Relaxed structures: SrZrSe3

A uniaxial stress strained SrZrSe3 along [001]. Positive strain is tensile. The atoms and the rest of the lattice relaxed, so that the only stress is the imposed one.

SrZrSe3 (Pnma), -1% uniaxial strain along [001], relaxed in r2SCAN (VASP):
{"group": "Pnma", "cell": {"a": 9.09, "b": 3.994, "c": 14.428}, "sites": [["Se", "4c", 0.0148, 0.75, 0.3929], ["Se", "4c", 0.1616, 0.75, 0.9854], ["Se", "4c", 0.2111, 0.25, 0.2193], ["Sr", "4c", 0.0564, 0.25, 0.8218], ["Zr", "4c", 0.1713, 0.75, 0.5567]]}

SrZrSe3 (Pnma), -1% uniaxial strain along [001], relaxed in PBEsol (VASP):
{"group": "Pnma", "cell": {"a": 8.818, "b": 3.939, "c": 14.307}, "sites": [["Se", "4c", 0.0255, 0.75, 0.3897], ["Se", "4c", 0.1595, 0.75, 0.9886], ["Se", "4c", 0.2087, 0.25, 0.221], ["Sr", "4c", 0.0621, 0.25, 0.8232], ["Zr", "4c", 0.1674, 0.75, 0.558]]}

SrZrSe3 (Pnma), -0.5% uniaxial strain along [001], relaxed in r2SCAN (VASP):
{"group": "Pnma", "cell": {"a": 9.062, "b": 3.992, "c": 14.501}, "sites": [["Se", "4c", 0.0154, 0.75, 0.393], ["Se", "4c", 0.1615, 0.75, 0.9854], ["Se", "4c", 0.2102, 0.25, 0.2184], ["Sr", "4c", 0.0582, 0.25, 0.8215], ["Zr", "4c", 0.1714, 0.75, 0.5565]]}

SrZrSe3 (Pnma), -0.5% uniaxial strain along [001], relaxed in PBEsol (VASP):
{"group": "Pnma", "cell": {"a": 8.792, "b": 3.937, "c": 14.38}, "sites": [["Se", "4c", 0.0262, 0.75, 0.3898], ["Se", "4c", 0.1594, 0.75, 0.9887], ["Se", "4c", 0.208, 0.25, 0.2202], ["Sr", "4c", 0.0637, 0.25, 0.823], ["Zr", "4c", 0.1673, 0.75, 0.5579]]}

SrZrSe3 (Pnma), +0.5% uniaxial strain along [001], relaxed in r2SCAN (VASP):
{"group": "Pnma", "cell": {"a": 9.007, "b": 3.989, "c": 14.647}, "sites": [["Se", "4c", 0.0166, 0.75, 0.3932], ["Se", "4c", 0.1614, 0.75, 0.9853], ["Se", "4c", 0.2082, 0.25, 0.2167], ["Sr", "4c", 0.0622, 0.25, 0.8207], ["Zr", "4c", 0.1716, 0.75, 0.5562]]}

SrZrSe3 (Pnma), +0.5% uniaxial strain along [001], relaxed in PBEsol (VASP):
{"group": "Pnma", "cell": {"a": 8.742, "b": 3.933, "c": 14.524}, "sites": [["Se", "4c", 0.0274, 0.75, 0.3902], ["Se", "4c", 0.1591, 0.75, 0.9888], ["Se", "4c", 0.2065, 0.25, 0.2186], ["Sr", "4c", 0.0669, 0.25, 0.8226], ["Zr", "4c", 0.1674, 0.75, 0.5576]]}

SrZrSe3 (Pnma), +1% uniaxial strain along [001], relaxed in r2SCAN (VASP):
{"group": "Pnma", "cell": {"a": 8.979, "b": 3.987, "c": 14.72}, "sites": [["Se", "4c", 0.0171, 0.75, 0.3933], ["Se", "4c", 0.1614, 0.75, 0.9852], ["Se", "4c", 0.2071, 0.25, 0.2158], ["Sr", "4c", 0.0644, 0.25, 0.8203], ["Zr", "4c", 0.1717, 0.75, 0.556]]}

SrZrSe3 (Pnma), +1% uniaxial strain along [001], relaxed in PBEsol (VASP):
{"group": "Pnma", "cell": {"a": 8.719, "b": 3.932, "c": 14.596}, "sites": [["Se", "4c", 0.0279, 0.75, 0.3904], ["Se", "4c", 0.1589, 0.75, 0.9888], ["Se", "4c", 0.2057, 0.25, 0.2178], ["Sr", "4c", 0.0686, 0.25, 0.8225], ["Zr", "4c", 0.1675, 0.75, 0.5575]]}

SrZrSe3 (Pnma), +1% uniaxial strain along [001], other dimensions held, relaxed in r2SCAN (VASP):
{"group": "Pnma", "cell": {"a": 9.035, "b": 3.99, "c": 14.72}, "sites": [["Se", "4c", 0.0159, 0.75, 0.3937], ["Se", "4c", 0.1618, 0.75, 0.9849], ["Se", "4c", 0.2086, 0.25, 0.2159], ["Sr", "4c", 0.0619, 0.25, 0.8202], ["Zr", "4c", 0.1718, 0.75, 0.5558]]}

SrZrSe3 (Pnma), +1% uniaxial strain along [001], other dimensions held, relaxed in PBEsol (VASP):
{"group": "Pnma", "cell": {"a": 8.767, "b": 3.935, "c": 14.596}, "sites": [["Se", "4c", 0.0268, 0.75, 0.3907], ["Se", "4c", 0.1593, 0.75, 0.9886], ["Se", "4c", 0.2068, 0.25, 0.2179], ["Sr", "4c", 0.0668, 0.25, 0.8223], ["Zr", "4c", 0.1676, 0.75, 0.5574]]}
